Relaxed structures: MgZnSi2O6

Biaxial strain was applied to MgZnSi2O6 in the (10-10) plane. Positive strain is tensile. The atoms and the rest of the lattice relaxed, so that the only stress is the imposed one.

MgZnSi2O6 (R3), +0.5% biaxial strain in the (10-10) plane, relaxed in PBEsol (VASP):
10
Lattice="-4.5873 2.3891 1.3631 -4.5925 -0.0003 -2.743 -4.5873 -2.3888 1.3626" pbc="T T T"
O -7.911 -0.871 -1.59
O -5.91 0.925 -1.514
O -5.904 -1.78 -0.053
Si -11.564 -0.001 -0.017
Zn -8.684 0.005 -0.005
Mg -4.957 -0.003 -0.01
Si -2.184 -0.001 0
O -7.91 1.82 0.035
O -7.906 -0.947 1.531
O -5.906 0.852 1.537

MgZnSi2O6 (R3), +1% biaxial strain in the (10-10) plane, relaxed in PBEsol (VASP):
10
Lattice="-4.6081 2.4011 1.3528 -4.6193 -0.0006 -2.7423 -4.6081 -2.4005 1.3517" pbc="T T T"
O -7.95 -0.876 -1.594
O -5.947 0.929 -1.52
O -5.935 -1.792 -0.064
Si -11.619 -0.001 -0.037
Zn -8.722 0.011 -0.012
Mg -4.983 -0.006 -0.022
Si -2.197 -0.002 -0.001
O -7.947 1.831 0.025
O -7.94 -0.952 1.516
O -5.938 0.858 1.521

MgZnSi2O6 (R3), +1.5% biaxial strain in the (10-10) plane, relaxed in PBEsol (VASP):
10
Lattice="-4.6286 2.4131 1.3415 -4.6469 -0.0008 -2.743 -4.6286 -2.4123 1.3401" pbc="T T T"
O -7.989 -0.88 -1.599
O -5.985 0.932 -1.528
O -5.965 -1.805 -0.078
Si -11.673 -0.002 -0.06
Zn -8.757 0.016 -0.02
Mg -5.011 -0.008 -0.035
Si -2.21 -0.002 -0.002
O -7.985 1.843 0.014
O -7.973 -0.957 1.5
O -5.971 0.863 1.502

MgZnSi2O6 (R3), +1.5% biaxial strain in the (10-10) plane, other dimensions held, relaxed in PBEsol (VASP):
10
Lattice="-4.6347 2.4127 1.3724 -4.6347 0 -2.7448 -4.6347 -2.4127 1.3724" pbc="T T T"
O -7.981 -0.879 -1.586
O -5.977 0.935 -1.512
O -5.972 -1.803 -0.043
Si -11.673 -0.001 -0.004
Zn -8.746 0.01 0.007
Mg -5.016 -0.006 -0.005
Si -2.21 -0.002 0.004
O -7.984 1.841 0.044
O -7.983 -0.957 1.545
O -5.977 0.862 1.551
